Monoclinic IrRhNi2 from first principles

IrRhNi2 was built from IrRhCo2 (Cm; itself made from Co by substitution) by replacing Co by Ni.

Method
We optimised the atoms and lattice with plane-wave PBEsol in VASP, keeping the symmetry. For comparison we relaxed it with the machine-learned potential SevenNet-l3i5.

Computing times, on virtual CPUs of a shared Intel Xeon server
Method | k-points | One run
PBEsol (VASP) | 16×16×9 | 2.4 min on 2 CPUs
TPSS (VASP) | 16×16×9 | 9.2 min on 4 CPUs
SevenNet-l3i5 | n/a | under 1 s on 1 CPU
One run is the wall time to compute the 4-atom cell from scratch, at fixed geometry with those k-points, plus any analysis of its bands, orbitals and charges, which differs between methods.

The properties listed below are for a state with no moment on Ni. The Fermi velocity is from interpolated bands, which at times puts it 10 to 20% too low. The density of states is a broadened average over interpolated bands, and can be 20% or more from the value at the Fermi level itself.

Structure
Monoclinic, Cm (No. 8), with a = 8.584 Å, b = 2.643 Å, c = 4.368 Å, β = 100.9°
Ni 2a (0.999, 0, 0.994), 2a (0.252, 0, 0.758)
Rh 2a (0.500, 0, 0.498)
Ir 2a (0.748, 0, 0.250)

Properties
Property | PBEsol | SevenNet-l3i5
Formation energy (eV/atom) | 0.006 | 0.030
Volume per atom (Å³) | 12.17 | 12.72
Bulk modulus (GPa) | n/a | 259
Density of states at E_F (states/eV per atom) | 1.39 | n/a
Mean Fermi velocity (10⁵ m/s) | 2.6 | n/a

It has no band gap in PBEsol, and the states at the Fermi level are mainly Ni d, Rh d and Ir d.

Stability
At 0 K, SevenNet-l3i5 finds no imaginary vibration in a supercell of 64 atoms.